Relaxed structures: Ba4O3

In Ba4O3, every Ba atom was replaced by Ca or Sr. Each began in the structure of Ba4O3, and the atoms and the lattice relaxed within its symmetry.

Ba4O3 (P-43m), relaxed in PBEsol (Quantum ESPRESSO):
{"group": "P-43m", "cell": {"a": 6.013}, "sites": [["Ba", "4e", 0.2667, 0.2667, 0.2667], ["O", "3c", 0, 0.5, 0.5]]}

Ba4O3 (P-43m), relaxed in BEEF-vdW (VASP):
{"group": "P-43m", "cell": {"a": 6.115}, "sites": [["Ba", "4e", 0.2667, 0.2667, 0.2667], ["O", "3c", 0, 0.5, 0.5]]}

Ba4O3 (P-43m), relaxed in LDA (ABINIT):
{"group": "P-43m", "cell": {"a": 5.936}, "sites": [["Ba", "4e", 0.266, 0.266, 0.266], ["O", "3c", 0, 0.5, 0.5]]}

Ca4O3 (P-43m), relaxed in r2SCAN (VASP):
{"group": "P-43m", "cell": {"a": 5.316}, "sites": [["Ca", "4e", 0.2598, 0.2598, 0.2598], ["O", "3c", 0, 0.5, 0.5]]}

Ca4O3 (P-43m), relaxed in PBEsol (Quantum ESPRESSO):
{"group": "P-43m", "cell": {"a": 5.264}, "sites": [["Ca", "4e", 0.2604, 0.2604, 0.2604], ["O", "3c", 0, 0.5, 0.5]]}

Ca4O3 (P-43m), relaxed in BEEF-vdW (VASP):
{"group": "P-43m", "cell": {"a": 5.358}, "sites": [["Ca", "4e", 0.2593, 0.2593, 0.2593], ["O", "3c", 0, 0.5, 0.5]]}

Ca4O3 (P-43m), relaxed in LDA (ABINIT):
{"group": "P-43m", "cell": {"a": 5.191}, "sites": [["Ca", "4e", 0.2605, 0.2605, 0.2605], ["O", "3c", 0, 0.5, 0.5]]}

Ca4O3 (P-43m), relaxed in AM05 (SIESTA):
{"group": "P-43m", "cell": {"a": 5.273}, "sites": [["Ca", "4e", 0.2593, 0.2593, 0.2593], ["O", "3c", 0, 0.5, 0.5]]}

Sr4O3 (P-43m), relaxed in r2SCAN (VASP):
{"group": "P-43m", "cell": {"a": 5.706}, "sites": [["O", "3c", 0, 0.5, 0.5], ["Sr", "4e", 0.2627, 0.2627, 0.2627]]}

Sr4O3 (P-43m), relaxed in PBEsol (Quantum ESPRESSO):
{"group": "P-43m", "cell": {"a": 5.643}, "sites": [["O", "3c", 0, 0.5, 0.5], ["Sr", "4e", 0.2631, 0.2631, 0.2631]]}

Sr4O3 (P-43m), relaxed in BEEF-vdW (VASP):
{"group": "P-43m", "cell": {"a": 5.762}, "sites": [["O", "3c", 0, 0.5, 0.5], ["Sr", "4e", 0.2616, 0.2616, 0.2616]]}

Sr4O3 (P-43m), relaxed in LDA (ABINIT):
{"group": "P-43m", "cell": {"a": 5.57}, "sites": [["O", "3c", 0, 0.5, 0.5], ["Sr", "4e", 0.2631, 0.2631, 0.2631]]}

Sr4O3 (P-43m), held on the lattice of Ba4O3, relaxed in r2SCAN (VASP):
{"group": "P-43m", "cell": {"a": 6.057}, "sites": [["O", "3c", 0, 0.5, 0.5], ["Sr", "4e", 0.2706, 0.2706, 0.2706]]}

Sr4O3 (P-43m), held on the lattice of Ba4O3, relaxed in PBEsol (Quantum ESPRESSO):
{"group": "P-43m", "cell": {"a": 6.013}, "sites": [["O", "3c", 0, 0.5, 0.5], ["Sr", "4e", 0.2741, 0.2741, 0.2741]]}

Sr4O3 (P-43m), held on the lattice of Ba4O3, relaxed in BEEF-vdW (VASP):
{"group": "P-43m", "cell": {"a": 6.116}, "sites": [["O", "3c", 0, 0.5, 0.5], ["Sr", "4e", 0.2696, 0.2696, 0.2696]]}

Sr4O3 (P-43m), held on the lattice of Ba4O3, relaxed in LDA (ABINIT):
{"group": "P-43m", "cell": {"a": 5.936}, "sites": [["O", "3c", 0, 0.5, 0.5], ["Sr", "4e", 0.2748, 0.2748, 0.2748]]}

Sr4O3 (P-43m), held on the lattice of Ba4O3, relaxed in AM05 (SIESTA):
{"group": "P-43m", "cell": {"a": 5.971}, "sites": [["O", "3c", 0, 0.5, 0.5], ["Sr", "4e", 0.2679, 0.2679, 0.2679]]}
